Relaxed structures: TiNbVW

Hydrostatic pressure was applied to TiNbVW. The atoms and the lattice relaxed at each pressure.

TiNbVW (F-43m), relaxed in OFR2 (VASP):
{"group": "F-43m", "cell": {"a": 6.305}, "sites": [["Nb", "4c", 0.25, 0.25, 0.25], ["Ti", "4a", 0, 0, 0], ["V", "4d", 0.25, 0.25, 0.75], ["W", "4b", 0, 0, 0.5]]}

TiNbVW (F-43m), relaxed in HSEsol+SOC (our DFT code):
{"group": "F-43m", "cell": {"a": 6.269}, "sites": [["Nb", "4d", 0.25, 0.25, 0.75], ["Ti", "4a", 0, 0, 0], ["V", "4c", 0.25, 0.25, 0.25], ["W", "4b", 0, 0, 0.5]]}

TiNbVW (F-43m), at 1.5 GPa, relaxed in r2SCAN (our DFT code):
{"group": "F-43m", "cell": {"a": 6.319}, "sites": [["Nb", "4d", 0.25, 0.25, 0.75], ["Ti", "4a", 0, 0, 0], ["V", "4c", 0.25, 0.25, 0.25], ["W", "4b", 0, 0, 0.5]]}

TiNbVW (F-43m), at 1.5 GPa, relaxed in PBEsol (our DFT code):
{"group": "F-43m", "cell": {"a": 6.266}, "sites": [["Nb", "4c", 0.25, 0.25, 0.25], ["Ti", "4a", 0, 0, 0], ["V", "4d", 0.25, 0.25, 0.75], ["W", "4b", 0, 0, 0.5]]}

TiNbVW (F-43m), at 1.5 GPa, relaxed in LDA (GPAW):
{"group": "F-43m", "cell": {"a": 6.206}, "sites": [["Nb", "4d", 0.25, 0.25, 0.75], ["Ti", "4a", 0, 0, 0], ["V", "4c", 0.25, 0.25, 0.25], ["W", "4b", 0, 0, 0.5]]}

TiNbVW (F-43m), at 1.5 GPa, relaxed in OFR2 (VASP):
{"group": "F-43m", "cell": {"a": 6.289}, "sites": [["Nb", "4d", 0.25, 0.25, 0.75], ["Ti", "4a", 0, 0, 0], ["V", "4c", 0.25, 0.25, 0.25], ["W", "4b", 0, 0, 0.5]]}

TiNbVW (F-43m), at 1.5 GPa, relaxed in r2SCAN+D3(BJ) (our DFT code):
{"group": "F-43m", "cell": {"a": 6.283}, "sites": [["Nb", "4c", 0.25, 0.25, 0.25], ["Ti", "4a", 0, 0, 0], ["V", "4d", 0.25, 0.25, 0.75], ["W", "4b", 0, 0, 0.5]]}

TiNbVW (F-43m), at 1.5 GPa, relaxed in HSE06 (our DFT code):
{"group": "F-43m", "cell": {"a": 6.303}, "sites": [["Nb", "4d", 0.25, 0.25, 0.75], ["Ti", "4a", 0, 0, 0], ["V", "4c", 0.25, 0.25, 0.25], ["W", "4b", 0, 0, 0.5]]}

TiNbVW (F-43m), at 3 GPa, relaxed in r2SCAN (our DFT code):
{"group": "F-43m", "cell": {"a": 6.303}, "sites": [["Nb", "4d", 0.25, 0.25, 0.75], ["Ti", "4a", 0, 0, 0], ["V", "4c", 0.25, 0.25, 0.25], ["W", "4b", 0, 0, 0.5]]}

TiNbVW (F-43m), at 3 GPa, relaxed in PBEsol (our DFT code):
{"group": "F-43m", "cell": {"a": 6.251}, "sites": [["Nb", "4d", 0.25, 0.25, 0.75], ["Ti", "4a", 0, 0, 0], ["V", "4c", 0.25, 0.25, 0.25], ["W", "4b", 0, 0, 0.5]]}

TiNbVW (F-43m), at 3 GPa, relaxed in LDA (GPAW):
{"group": "F-43m", "cell": {"a": 6.191}, "sites": [["Nb", "4c", 0.25, 0.25, 0.25], ["Ti", "4a", 0, 0, 0], ["V", "4d", 0.25, 0.25, 0.75], ["W", "4b", 0, 0, 0.5]]}

TiNbVW (F-43m), at 3 GPa, relaxed in OFR2 (VASP):
{"group": "F-43m", "cell": {"a": 6.273}, "sites": [["Nb", "4c", 0.25, 0.25, 0.25], ["Ti", "4a", 0, 0, 0], ["V", "4d", 0.25, 0.25, 0.75], ["W", "4b", 0, 0, 0.5]]}

TiNbVW (F-43m), at 3 GPa, relaxed in r2SCAN+D3(BJ) (our DFT code):
{"group": "F-43m", "cell": {"a": 6.268}, "sites": [["Nb", "4c", 0.25, 0.25, 0.25], ["Ti", "4a", 0, 0, 0], ["V", "4d", 0.25, 0.25, 0.75], ["W", "4b", 0, 0, 0.5]]}

TiNbVW (F-43m), at 3 GPa, relaxed in HSE06 (our DFT code):
{"group": "F-43m", "cell": {"a": 6.288}, "sites": [["Nb", "4d", 0.25, 0.25, 0.75], ["Ti", "4a", 0, 0, 0], ["V", "4c", 0.25, 0.25, 0.25], ["W", "4b", 0, 0, 0.5]]}

TiNbVW (F-43m), at 4.5 GPa, relaxed in r2SCAN (our DFT code):
{"group": "F-43m", "cell": {"a": 6.287}, "sites": [["Nb", "4d", 0.25, 0.25, 0.75], ["Ti", "4a", 0, 0, 0], ["V", "4c", 0.25, 0.25, 0.25], ["W", "4b", 0, 0, 0.5]]}

TiNbVW (F-43m), at 4.5 GPa, relaxed in PBEsol (our DFT code):
{"group": "F-43m", "cell": {"a": 6.236}, "sites": [["Nb", "4d", 0.25, 0.25, 0.75], ["Ti", "4a", 0, 0, 0], ["V", "4c", 0.25, 0.25, 0.25], ["W", "4b", 0, 0, 0.5]]}

TiNbVW (F-43m), at 4.5 GPa, relaxed in LDA (GPAW):
{"group": "F-43m", "cell": {"a": 6.177}, "sites": [["Nb", "4c", 0.25, 0.25, 0.25], ["Ti", "4a", 0, 0, 0], ["V", "4d", 0.25, 0.25, 0.75], ["W", "4b", 0, 0, 0.5]]}

TiNbVW (F-43m), at 4.5 GPa, relaxed in OFR2 (VASP):
{"group": "F-43m", "cell": {"a": 6.258}, "sites": [["Nb", "4c", 0.25, 0.25, 0.25], ["Ti", "4a", 0, 0, 0], ["V", "4d", 0.25, 0.25, 0.75], ["W", "4b", 0, 0, 0.5]]}

TiNbVW (F-43m), at 4.5 GPa, relaxed in r2SCAN+D3(BJ) (our DFT code):
{"group": "F-43m", "cell": {"a": 6.253}, "sites": [["Nb", "4d", 0.25, 0.25, 0.75], ["Ti", "4a", 0, 0, 0], ["V", "4c", 0.25, 0.25, 0.25], ["W", "4b", 0, 0, 0.5]]}

TiNbVW (F-43m), at 4.5 GPa, relaxed in HSE06 (our DFT code):
{"group": "F-43m", "cell": {"a": 6.273}, "sites": [["Nb", "4d", 0.25, 0.25, 0.75], ["Ti", "4a", 0, 0, 0], ["V", "4c", 0.25, 0.25, 0.25], ["W", "4b", 0, 0, 0.5]]}

TiNbVW (F-43m), at 6 GPa, relaxed in r2SCAN (our DFT code):
{"group": "F-43m", "cell": {"a": 6.272}, "sites": [["Nb", "4c", 0.25, 0.25, 0.25], ["Ti", "4a", 0, 0, 0], ["V", "4d", 0.25, 0.25, 0.75], ["W", "4b", 0, 0, 0.5]]}

TiNbVW (F-43m), at 6 GPa, relaxed in PBEsol (our DFT code):
{"group": "F-43m", "cell": {"a": 6.221}, "sites": [["Nb", "4c", 0.25, 0.25, 0.25], ["Ti", "4a", 0, 0, 0], ["V", "4d", 0.25, 0.25, 0.75], ["W", "4b", 0, 0, 0.5]]}

TiNbVW (F-43m), at 6 GPa, relaxed in LDA (GPAW):
{"group": "F-43m", "cell": {"a": 6.164}, "sites": [["Nb", "4c", 0.25, 0.25, 0.25], ["Ti", "4a", 0, 0, 0], ["V", "4d", 0.25, 0.25, 0.75], ["W", "4b", 0, 0, 0.5]]}

TiNbVW (F-43m), at 6 GPa, relaxed in OFR2 (VASP):
{"group": "F-43m", "cell": {"a": 6.244}, "sites": [["Nb", "4c", 0.25, 0.25, 0.25], ["Ti", "4a", 0, 0, 0], ["V", "4d", 0.25, 0.25, 0.75], ["W", "4b", 0, 0, 0.5]]}

TiNbVW (F-43m), at 6 GPa, relaxed in r2SCAN+D3(BJ) (our DFT code):
{"group": "F-43m", "cell": {"a": 6.238}, "sites": [["Nb", "4d", 0.25, 0.25, 0.75], ["Ti", "4a", 0, 0, 0], ["V", "4c", 0.25, 0.25, 0.25], ["W", "4b", 0, 0, 0.5]]}

TiNbVW (F-43m), at 6 GPa, relaxed in HSE06 (our DFT code):
{"group": "F-43m", "cell": {"a": 6.258}, "sites": [["Nb", "4d", 0.25, 0.25, 0.75], ["Ti", "4a", 0, 0, 0], ["V", "4c", 0.25, 0.25, 0.25], ["W", "4b", 0, 0, 0.5]]}

TiNbVW (F-43m), at 6 GPa, relaxed in HSEsol+SOC (our DFT code):
{"group": "F-43m", "cell": {"a": 6.21}, "sites": [["Nb", "4c", 0.25, 0.25, 0.25], ["Ti", "4a", 0, 0, 0], ["V", "4d", 0.25, 0.25, 0.75], ["W", "4b", 0, 0, 0.5]]}

TiNbVW (F-43m), at 6 GPa, relaxed in AM05 (SIESTA):
{"group": "F-43m", "cell": {"a": 6.233}, "sites": [["Nb", "4d", 0.25, 0.25, 0.75], ["Ti", "4a", 0, 0, 0], ["V", "4c", 0.25, 0.25, 0.25], ["W", "4b", 0, 0, 0.5]]}
